Relaxed structures: V2O5

Hydrostatic pressure was applied to V2O5. The atoms and the lattice relaxed at each pressure.

V2O5 (I4/mmm), at 4 GPa, relaxed in PBEsol (VASP):
{"group": "I4/mmm", "cell": {"a": 4.915, "c": 8.575}, "sites": [["O", "2a", 0, 0, 0], ["O", "8f", 0.25, 0.25, 0.25], ["V", "4e", 0, 0, 0.2013]]}

V2O5 (I4/mmm), at 8 GPa, relaxed in PBEsol (VASP):
{"group": "I4/mmm", "cell": {"a": 4.902, "c": 8.394}, "sites": [["O", "2a", 0, 0, 0], ["O", "8f", 0.25, 0.25, 0.25], ["V", "4e", 0, 0, 0.2037]]}

V2O5 (I4/mmm), at 12 GPa, relaxed in PBEsol (VASP):
{"group": "I4/mmm", "cell": {"a": 4.896, "c": 8.191}, "sites": [["O", "2a", 0, 0, 0], ["O", "8f", 0.25, 0.25, 0.25], ["V", "4e", 0, 0, 0.2068]]}

V2O5 (I4/mmm), at 16 GPa, relaxed in PBEsol (VASP):
{"group": "I4/mmm", "cell": {"a": 4.898, "c": 7.95}, "sites": [["O", "2a", 0, 0, 0], ["O", "8f", 0.25, 0.25, 0.25], ["V", "4e", 0, 0, 0.2112]]}
